Relaxed structures: GdNdO2

In GdNdO2, every Gd atom was replaced by Er, Lu or Au. Each began in the structure of GdNdO2, and the atoms and the lattice relaxed within its symmetry.

LuNdO2 (R-3m), held on the lattice of GdNdO2, spin-polarized, relaxed in PBEsol (VASP):
{"group": "R-3m", "cell": {"a": 3.444, "c": 17.041}, "sites": [["Lu", "3b", 0, 0, 0.5], ["Nd", "3a", 0, 0, 0], ["O", "6c", 0, 0, 0.2349]]}
